Crystal record: VPb2Cl6 (C2/m)

This crystal was derived from VSn2I6 (C2/m) by replacing Sn by Pb, then replacing I by Cl.

The geometry is from r2SCAN+rVV10 (our DFT code, 500 eV cutoff) under symmetry constraints. Single-point runs followed with the hybrid HSE06 (VASP). Values from rVV10 (our DFT code) follow a separate relaxation.

Computing times, on virtual CPUs of a shared AMD EPYC server
Method | k-points | One run
r2SCAN+rVV10 (our DFT code) | 6×6×3 | 47 s on 2 CPUs
rVV10 (our DFT code) | 6×6×3 | 62 s on 1 CPU
r2SCAN (VASP) | 6×6×3 | not given
rMS-RPBEl (VASP) | 6×6×3 | not given
HSE12s (our DFT code) | 4×4×2 | 80 s on 2 CPUs
HSE06 (VASP) | 4×4×2 | not given
PBEsol+DMFT (w2dynamics) | 10×10×4 | not given
One run is the wall time to compute the 9-atom cell from scratch, at fixed geometry with those k-points, plus any analysis of its bands, orbitals and charges, which differs between methods. DMFT's k-points and times are for primitive cells, which can have fewer atoms, and one run covers its bands and all the iterations of its loop.

An atom moved by 1.1 Å as the cell relaxed, so its bonds may not be those that it was built with. The cell's proportions changed by 36% as it relaxed. A machine-learned potential finds that this structure, once disturbed, distorts and gains at least 9 meV per atom. Spin-orbit coupling is left out of the properties listed below, though the crystal holds Pb. Bulk VPb2Cl6 was computed with parallel spins. At its relaxed geometry under rVV10, the lower of two antiparallel starts ends within 15 meV per magnetic atom, so the true order is left open.

The crystal is monoclinic, C2/m (No. 12), with a = 14.692 Å, b = 3.876 Å, c = 8.031 Å, β = 91.5°. Its sites are V 2a (0, 0, 0); Pb 4i (0.3783, 0, 0.399); Cl 4i (0.0336, 0, 0.303), 4i (0.2477, 0, 0.690), 4i (0.3926, 0, 0.045).

Property | Method and value
Band gap (eV) | r2SCAN+rVV10 gives 1.46, HSE06 gives 2.64, rVV10 gives 0.62
Formation energy (eV/atom) | r2SCAN+rVV10 gives −1.515, rVV10 gives −1.339
Spin moment per atom (μB) | r2SCAN+rVV10 gives 0.33, HSE06 gives 0.33, rVV10 gives 0.33
Volume per atom (Å³) | r2SCAN+rVV10 gives 25.40, rVV10 gives 26.03
Bulk modulus (GPa) | rVV10 gives 29

In r2SCAN+rVV10 the valence edge is mainly V d; the conduction edge is mainly Pb p. Dynamical mean-field theory (PBEsol+DMFT in w2dynamics; U = 5.8 eV and J = 0.64 eV on V d; a static U of 4 eV on Cl p) describes the paramagnet at 600 K. Such results depend on U and J, and a gap is typically 0.6 eV off. The paramagnet is an insulator, whose states are 88% V d just below the gap and 5% just above. It has a gap of about 2.4 eV and unscreened d moments of up to 3.0 μB.

At 0 K, r2SCAN+rVV10 finds no imaginary vibration at the zone centre.